Relaxed structures: ZrVSe2Te2

Sheets with different numbers of (100) layers were taken from layered ZrVSe2Te2, stacked as in the bulk. Indices refer to the conventional cell of the ordered crystal (Pm). On the hexagonal axes of the simpler crystal in which V and Zr aren't told apart, (100) is of the type {0001}. Each sheet stands free in vacuum, and its atoms and in-plane lattice relaxed.

A sheet of ZrVSe2Te2 (Pm), 1 layer, spin-polarized, relaxed in PBE+D3(BJ) (VASP):
6
Lattice="3.6456 0 0 0 6.299 0 0 0 16.4712" pbc="T T F"
Se 1.823 5.145 6.502
Se 0 2.236 6.611
Zr 0 0.007 7.988
V 1.823 3.132 8.098
Te 0 4.134 9.908
Te 1.823 1.095 9.978

A sheet of ZrVSe2Te2 (Pm), 2 layers, spin-polarized, relaxed in PBE+D3(BJ) (VASP):
12
Lattice="3.6347 0 0 0 6.3034 0 0 0 22.7203" pbc="T T F"
Se 1.817 5.141 6.484
Se 0 2.236 6.588
Zr 0 0.009 7.97
V 1.817 3.13 8.09
Te 0 4.137 9.878
Te 1.817 1.097 9.952
Se 1.817 5.132 12.768
Se 0 2.2 12.885
V 1.817 3.12 14.343
Zr 0 6.275 14.284
Te 1.817 1.087 16.247
Te 0 4.098 16.173
